Relaxed structures: Hg2Zn2STe3

In Hg2Zn2STe3, every Hg atom was replaced by Be, Mg, Cd or Pb. Each began in the structure of Hg2Zn2STe3, and the atoms and the lattice relaxed within its symmetry.

Hg2Zn2STe3 (Pm), relaxed in LDA (CP2K):
{"group": "Pm", "cell": {"a": 7.4, "b": 4.286, "c": 7.513, "beta": 108.96}, "sites": [["Hg", "1a", 0.9958, 0, 0.9914], ["Hg", "1b", 0.4857, 0.5, 0.9654], ["S", "1b", 0.3703, 0.5, 0.6073], ["Te", "1a", 0.3841, 0, 0.147], ["Te", "1a", 0.8704, 0, 0.6084], ["Te", "1b", 0.878, 0.5, 0.1496], ["Zn", "1a", 0.4849, 0, 0.5154], ["Zn", "1b", 0.0308, 0.5, 0.5155]]}

Be2Zn2STe3 (Pm), relaxed in r2SCAN (our DFT code):
{"group": "Pm", "cell": {"a": 6.972, "b": 4.045, "c": 6.995, "beta": 109.39}, "sites": [["Be", "1a", 0.0004, 0, 0.0006], ["Be", "1b", 0.971, 0.5, 0.4872], ["S", "1b", 0.6457, 0.5, 0.3833], ["Te", "1a", 0.1105, 0, 0.3693], ["Te", "1a", 0.6389, 0, 0.8791], ["Te", "1b", 0.1103, 0.5, 0.869], ["Zn", "1a", 0.5157, 0, 0.4846], ["Zn", "1b", 0.5075, 0.5, 0.0269]]}

Be2Zn2STe3 (Pm), relaxed in PBEsol (our DFT code):
{"group": "Pm", "cell": {"a": 6.915, "b": 4.01, "c": 6.937, "beta": 109.38}, "sites": [["Be", "1a", 0.0011, 0, 0.0006], ["Be", "1b", 0.9717, 0.5, 0.4874], ["S", "1b", 0.6456, 0.5, 0.3838], ["Te", "1a", 0.1099, 0, 0.3692], ["Te", "1a", 0.6393, 0, 0.8791], ["Te", "1b", 0.1096, 0.5, 0.8682], ["Zn", "1a", 0.5155, 0, 0.484], ["Zn", "1b", 0.5073, 0.5, 0.0276]]}

Mg2Zn2STe3 (Pm), relaxed in r2SCAN (our DFT code):
{"group": "Pm", "cell": {"a": 7.422, "b": 4.307, "c": 7.53, "beta": 108.96}, "sites": [["Mg", "1a", 0.0011, 0, 0.004], ["Mg", "1b", 0.4843, 0.5, 0.9624], ["S", "1b", 0.3706, 0.5, 0.6115], ["Te", "1a", 0.3846, 0, 0.1384], ["Te", "1a", 0.8737, 0, 0.6199], ["Te", "1b", 0.8732, 0.5, 0.1424], ["Zn", "1a", 0.4868, 0, 0.5098], ["Zn", "1b", 0.0257, 0.5, 0.5116]]}

Cd2Zn2STe3 (Pm), relaxed in r2SCAN (our DFT code) (doubtful: two programs disagree under PBEsol):
{"group": "Pm", "cell": {"a": 7.492, "b": 4.345, "c": 7.622, "beta": 108.94}, "sites": [["Cd", "1a", 0.9975, 0, 0.9956], ["Cd", "1b", 0.4862, 0.5, 0.9668], ["S", "1b", 0.3696, 0.5, 0.6082], ["Te", "1a", 0.3842, 0, 0.1447], ["Te", "1a", 0.8716, 0, 0.6124], ["Te", "1b", 0.8772, 0.5, 0.1477], ["Zn", "1a", 0.4857, 0, 0.5117], ["Zn", "1b", 0.0281, 0.5, 0.5128]]}

Pb2Zn2STe3 (Pm), relaxed in r2SCAN (our DFT code):
{"group": "Pm", "cell": {"a": 7.354, "b": 4.252, "c": 7.748, "beta": 90.39}, "sites": [["Pb", "1a", 0.8892, 0, 0.9377], ["Pb", "1b", 0.3998, 0.5, 0.9546], ["S", "1b", 0.7309, 0.5, 0.6057], ["Te", "1a", 0.2296, 0, 0.6197], ["Te", "1a", 0.5667, 0, 0.1806], ["Te", "1b", 0.0582, 0.5, 0.1627], ["Zn", "1a", 0.5899, 0, 0.5235], ["Zn", "1b", 0.0356, 0.5, 0.5156]]}

Pb2Zn2STe3 (Pm), relaxed in LDA (CP2K):
{"group": "Pm", "cell": {"a": 7.21, "b": 4.178, "c": 7.476, "beta": 90.5}, "sites": [["Pb", "1a", 0.8878, 0, 0.9311], ["Pb", "1b", 0.4009, 0.5, 0.9502], ["S", "1b", 0.7306, 0.5, 0.6136], ["Te", "1a", 0.2299, 0, 0.6235], ["Te", "1a", 0.5673, 0, 0.1787], ["Te", "1b", 0.0578, 0.5, 0.1577], ["Zn", "1a", 0.5908, 0, 0.5296], ["Zn", "1b", 0.0349, 0.5, 0.5155]]}

Cd2Zn2STe3 (Pm), held on the lattice of Hg2Zn2STe3, relaxed in r2SCAN (our DFT code):
{"group": "Pm", "cell": {"a": 7.517, "b": 4.348, "c": 7.635, "beta": 109.01}, "sites": [["Cd", "1a", 0.9976, 0, 0.9954], ["Cd", "1b", 0.4867, 0.5, 0.9674], ["S", "1b", 0.3694, 0.5, 0.6086], ["Te", "1a", 0.3838, 0, 0.1446], ["Te", "1a", 0.8715, 0, 0.6122], ["Te", "1b", 0.8773, 0.5, 0.1475], ["Zn", "1a", 0.4856, 0, 0.5116], ["Zn", "1b", 0.0281, 0.5, 0.5128]]}
